SrCaNBr (P-3m1)

This crystal was derived from SrCaNI (P-3m1) by replacing I by Br.

Method
The geometry is from r2SCAN (our DFT code, 500 eV cutoff) under symmetry constraints. Single-point runs followed with the hybrid HSE06 (our DFT code). Values from PBEsol (our DFT code) and the machine-learned potential PET-OMat-S follow a separate relaxation.

Computing times, on virtual CPUs of a shared AMD EPYC server
Method | k-points | One run
r2SCAN (our DFT code) | 8×8×2 | 26 s on 1 CPU
PBEsol (our DFT code) | 8×8×2 | 21 s on 1 CPU
r2SCAN+rVV10+SOC (our DFT code) | 8×8×2 | 52 s on 1 CPU
PBE0 (Quantum ESPRESSO) | 5×5×1 | not given
HSE06 (our DFT code) | 6×6×2 | 40 s on 2 CPUs
PET-OMat-S | n/a | under 1 s on 1 CPU
One run is the wall time to compute the 8-atom cell from scratch, at fixed geometry with those k-points, plus any analysis of its bands, orbitals and charges, which differs between methods. Semilocal runs correct the energies, forces and stresses of HSE06 (our DFT code) for a coarse k-mesh, and a single run's time leaves them out.

The formation energy's elemental references include the Br2 molecule. The HSE06 k-mesh is coarse, which can put its gap about 0.05 eV off.

Structure
Trigonal, P-3m1 (No. 164), with a = 3.809 Å, c = 14.253 Å
N 1a (0, 0, 0), 1b (0, 0, 1/2)
Ca 2d (1/3, 2/3, 0.4163)
Sr 2d (1/3, 2/3, 0.0953)
Br 2d (2/3, 1/3, 0.2627)

Sr has 3 Br at 3.25 and 3 N at 2.58 Å; Ca has 3 Br at 3.10 and 3 N at 2.50 Å.

Properties
Property | r2SCAN | HSE06 | PBEsol | PET-OMat-S
Band gap (eV) | 2.46 | 3.16 | 2.02 | n/a
Formation energy (eV/atom) | −1.610 | n/a | −1.471 | −1.420
Volume per atom (Å³) | 22.39 | n/a | 21.73 | 22.89
Mean static permittivity | 13.3 | n/a | 14.8 | n/a
Bulk modulus (GPa) | n/a | n/a | 55 | 48
Harmonic-mean electron mass (m_e) | 0.757 | n/a | 0.738 | n/a
Mean electronic permittivity | 4.57 | n/a | 5.13 | n/a
Shear modulus (GPa) | n/a | n/a | 33 | 31
Debye temperature from elasticity (K) | n/a | n/a | 332 | 322
Highest TO phonon at Γ (cm⁻¹) | 472 | n/a | 464 | 463

In r2SCAN the gap is direct; the valence edge is mainly N p; the conduction edge is mainly Sr d.

Stability
At 0 K, r2SCAN finds no imaginary vibration at the zone centre.